Relaxed structures: Sb

Films of Sb with (10-11) faces were cut to different thicknesses. Each has the bulk's composition, and bare surfaces. The in-plane lattice was held at the bulk's, and all atoms relaxed.

The (10-11) surface of Sb (R-3m), 7.2 Å film, relaxed in PBE+D3(BJ) (CP2K):
4
Lattice="4.338 0 0 -2.169 3.9251 0 0 0 18.279" pbc="T T F"
Sb 2.169 1.204 6.503
Sb 2.169 3.8 8.016
Sb 0 2.436 10.263
Sb 2.169 1.108 11.776

The (10-11) surface of Sb (R-3m), 10.8 Å film, relaxed in PBE+D3(BJ) (CP2K):
6
Lattice="4.338 0 0 -2.169 3.9251 0 0 0 21.8789" pbc="T T F"
Sb 2.169 1.167 6.474
Sb 2.169 3.766 7.992
Sb 0 2.398 10.199
Sb 2.169 1.069 11.68
Sb 2.169 3.627 13.887
Sb 0 2.3 15.405

The (10-11) surface of Sb (R-3m), 14.4 Å film, relaxed in PBE+D3(BJ) (CP2K):
8
Lattice="4.338 0 0 -2.169 3.9251 0 0 0 25.4787" pbc="T T F"
Sb 2.169 1.137 6.439
Sb 2.169 3.737 7.957
Sb 0 2.365 10.168
Sb 2.169 1.039 11.658
Sb 2.169 3.584 13.821
Sb 0 2.258 15.311
Sb 2.169 0.886 17.521
Sb 2.169 3.487 19.039

The (10-11) surface of Sb (R-3m), 18.0 Å film, relaxed in PBE (VASP):
10
Lattice="4.3771 0 0 -2.1885 4.033 0 0 0 29.0785" pbc="T T F"
Sb 2.189 1.253 6.347
Sb 2.189 3.935 7.824
Sb 0 2.457 10.093
Sb 2.189 1.116 11.56
Sb 2.189 3.635 13.801
Sb 0 2.303 15.278
Sb 2.189 0.79 17.518
Sb 2.189 3.481 18.986
Sb 0 2.003 21.254
Sb 2.189 0.652 22.731

The (10-11) surface of Sb (R-3m), 18.0 Å film, relaxed in PBE+D3(BJ) (CP2K):
10
Lattice="4.338 0 0 -2.169 3.9251 0 0 0 29.0785" pbc="T T F"
Sb 2.169 1.099 6.422
Sb 2.169 3.7 7.942
Sb 0 2.327 10.145
Sb 2.169 1.003 11.635
Sb 2.169 3.551 13.79
Sb 0 2.229 15.289
Sb 2.169 0.852 17.443
Sb 2.169 3.453 18.934
Sb 0 2.079 21.137
Sb 2.169 0.755 22.656
